Relaxed structures: Mg2CuAlSe4

In Mg2CuAlSe4, one Mg atom in 8 was replaced by Fe, Ag or Bi. All runs used one cell of 32 atoms, in which the atoms and the lattice relaxed.

Fe substituting for Mg in Mg2CuAlSe4 (I-42m), 1 in 8, spin-polarized, relaxed in r2SCAN (VASP):
{"group": "I-4", "cell": {"a": 8.121, "c": 22.944}, "sites": [["Al", "8g", 0.2474, 0.7489, 0.6257], ["Cu", "8g", 0.247, 0.7494, 0.8743], ["Fe", "2d", 0, 0.5, 0.75], ["Mg", "2a", 0, 0, 0], ["Mg", "2b", 0, 0, 0.5], ["Mg", "2c", 0, 0.5, 0.25], ["Mg", "4e", 0, 0, 0.2497], ["Mg", "4f", 0, 0.5, 0.0014], ["Se", "8g", 0.0035, 0.7489, 0.5667], ["Se", "8g", 0.004, 0.2495, 0.317], ["Se", "8g", 0.0041, 0.2581, 0.8152], ["Se", "8g", 0.0052, 0.7518, 0.0682]]}

Fe substituting for Mg in Mg2CuAlSe4 (I-42m), 1 in 8, spin-polarized, relaxed in PBEsol (VASP):
{"group": "I-4", "cell": {"a": 8.077, "c": 22.921}, "sites": [["Al", "8g", 0.2463, 0.7477, 0.6262], ["Cu", "8g", 0.2455, 0.7489, 0.8737], ["Fe", "2d", 0, 0.5, 0.75], ["Mg", "2a", 0, 0, 0], ["Mg", "2b", 0, 0, 0.5], ["Mg", "2c", 0, 0.5, 0.25], ["Mg", "4e", 0, 0, 0.2495], ["Mg", "4f", 0, 0.5, 0.0023], ["Se", "8g", 0.0002, 0.7479, 0.567], ["Se", "8g", 0.0011, 0.2492, 0.3176], ["Se", "8g", 0.0012, 0.2621, 0.8142], ["Se", "8g", 0.0024, 0.7531, 0.0694]]}

Ag substituting for Mg in Mg2CuAlSe4 (I-42m), 1 in 8, relaxed in r2SCAN (VASP):
{"group": "I-4", "cell": {"a": 8.104, "c": 23.266}, "sites": [["Ag", "2d", 0, 0.5, 0.75], ["Al", "8g", 0.248, 0.2487, 0.8746], ["Cu", "8g", 0.2471, 0.2483, 0.1242], ["Mg", "2a", 0, 0, 0], ["Mg", "2b", 0, 0, 0.5], ["Mg", "2c", 0, 0.5, 0.25], ["Mg", "4e", 0, 0, 0.2502], ["Mg", "4f", 0, 0.5, 0.5018], ["Se", "8g", 0.0006, 0.2452, 0.8191], ["Se", "8g", 0.0045, 0.7515, 0.5676], ["Se", "8g", 0.0047, 0.2507, 0.3173], ["Se", "8g", 0.0051, 0.7478, 0.0658]]}

Ag substituting for Mg in Mg2CuAlSe4 (I-42m), 1 in 8, relaxed in PBEsol (VASP):
{"group": "I-4", "cell": {"a": 8.05, "c": 23.318}, "sites": [["Ag", "2d", 0, 0.5, 0.75], ["Al", "8g", 0.2473, 0.2495, 0.8742], ["Cu", "8g", 0.247, 0.2488, 0.1239], ["Mg", "2a", 0, 0, 0], ["Mg", "2b", 0, 0, 0.5], ["Mg", "2c", 0, 0.5, 0.25], ["Mg", "4e", 0, 0, 0.2503], ["Mg", "4f", 0, 0.5, 0.5014], ["Se", "8g", 0.0014, 0.7512, 0.568], ["Se", "8g", 0.0015, 0.2507, 0.3179], ["Se", "8g", 0.0029, 0.752, 0.8186], ["Se", "8g", 0.003, 0.7483, 0.0666]]}

Bi substituting for Mg in Mg2CuAlSe4 (I-42m), 1 in 8, spin-polarized, relaxed in r2SCAN (VASP):
{"group": "I-4", "cell": {"a": 8.169, "c": 23.481}, "sites": [["Al", "8g", 0.243, 0.7439, 0.122], ["Bi", "2d", 0, 0.5, 0.75], ["Cu", "8g", 0.2385, 0.7454, 0.3786], ["Mg", "2a", 0, 0, 0], ["Mg", "2b", 0, 0, 0.5], ["Mg", "2c", 0, 0.5, 0.25], ["Mg", "4e", 0, 0, 0.2491], ["Mg", "4f", 0, 0.5, 0.5063], ["Se", "8g", 0.0011, 0.2258, 0.8281], ["Se", "8g", 0.0034, 0.7411, 0.0624], ["Se", "8g", 0.0062, 0.7561, 0.5684], ["Se", "8g", 0.0064, 0.2505, 0.3165]]}

Bi substituting for Mg in Mg2CuAlSe4 (I-42m), 1 in 8, spin-polarized, relaxed in PBEsol (VASP):
{"group": "I-4", "cell": {"a": 8.138, "c": 23.45}, "sites": [["Al", "8g", 0.2433, 0.7445, 0.1223], ["Bi", "2d", 0, 0.5, 0.75], ["Cu", "8g", 0.2393, 0.7463, 0.3782], ["Mg", "2a", 0, 0, 0], ["Mg", "2b", 0, 0, 0.5], ["Mg", "2c", 0, 0.5, 0.25], ["Mg", "4e", 0, 0, 0.2505], ["Mg", "4f", 0, 0.5, 0.5057], ["Se", "8g", 0.0001, 0.7423, 0.0635], ["Se", "8g", 0.0021, 0.7735, 0.8269], ["Se", "8g", 0.0031, 0.2512, 0.3173], ["Se", "8g", 0.0034, 0.7554, 0.5689]]}
